Relaxed structures: TlGaTeSe

The Te and Se atoms of TlGaTeSe were arranged in different patterns on the sites that they share. All patterns used one cell of 16 atoms with 8 of these sites, and the atoms and the lattice relaxed.

TlGaTeSe (P4/mbm), relaxed in PBEsol:
{"group": "P4/mbm", "cell": {"a": 8.166, "c": 6.592}, "sites": [["Ga", "4f", 0, 0.5, 0.2607], ["Se", "4h", 0.1614, 0.3386, 0.5], ["Te", "4g", 0.175, 0.675, 0], ["Tl", "4e", 0, 0, 0.2592]]}

TlGaTeSe (Amm2), relaxed in PBEsol:
{"group": "Amm2", "cell": {"a": 6.577, "b": 11.515, "c": 11.618}, "sites": [["Ga", "4c", 0.2554, 0, 0.0001], ["Ga", "4c", 0.2554, 0, 0.4987], ["Se", "2a", 0, 0, 0.3434], ["Se", "2b", 0.5, 0, 0.1583], ["Se", "4e", 0.5, 0.1604, 0.4968], ["Te", "2a", 0, 0, 0.6749], ["Te", "2b", 0.5, 0, 0.8203], ["Te", "4d", 0, 0.1772, 0.002], ["Tl", "8f", 0.2542, 0.2403, 0.252]]}
